Crystal record: KNa2Cl3 (Immm)

The starting structure is that of NaCl (Fm-3m), with 1/3 of the Na replaced by K in one ordered arrangement.

We optimised the atoms and lattice with plane-wave PBEsol in our DFT code, keeping the symmetry. We then ran the hybrid HSE06 (VASP) on the result. For comparison we relaxed it with the machine-learned potential PET-OMat-S and r2SCAN+D3(BJ) (our DFT code).

Computing times, on virtual CPUs of a shared Intel Xeon (Granite Rapids) server
Method | k-points | One run
PBEsol (our DFT code) | 6×6×6 | 22 s on 1 CPU
r2SCAN+D3(BJ) (our DFT code) | 6×6×6 | 15 s on 1 CPU
HSE06 (VASP) | 3×3×3 | not given
PET-OMat-S | n/a | under 1 s on 1 CPU
One run is the wall time to compute the 6-atom cell from scratch, at fixed geometry with those k-points, plus any analysis of its bands, orbitals and charges, which differs between methods.

The crystal is orthorhombic (Immm). Its primitive cell in extended XYZ format, in Å:
6
Lattice="-4.0838 0 0 0 5.9167 0 2.0419 -2.9583 -6.186" pbc="T T T"
Na 0 0 -2.062
Na -2.042 2.958 -4.124
Cl 0 2.958 -2.257
Cl -2.042 0 -3.929
Cl -2.042 0 0
K -2.042 2.958 0

K has 6 Cl at 2.96 to 3.04 Å; Na has 6 Cl at 2.77 to 2.96 Å.

Property | PBEsol | HSE06 | PET-OMat-S | r2SCAN+D3(BJ)
Band gap (eV) | 4.88 | 6.41 | n/a | 5.81
Formation energy (eV/atom) | −1.879 | n/a | −1.980 | −2.181
Volume per atom (Å³) | 24.91 | n/a | 26.37 | 24.54
Bulk modulus (GPa) | 22 | n/a | 20 | 25
Harmonic-mean electron mass (m_e) | 0.412 | n/a | n/a | 0.424
Harmonic-mean hole mass (m_e) | 1.44 | n/a | n/a | 1.51
Shear modulus (GPa) | 12 | n/a | 11 | 14
Debye temperature from elasticity (K) | 273 | n/a | 261 | 292
Highest TO phonon at Γ (cm⁻¹) | 212 | n/a | 197 | 235

In PBEsol the gap is direct; the valence edge is mainly Cl p; the conduction edge is mainly Na s and Cl s.

At 0 K, PBEsol finds no imaginary vibration at the zone centre.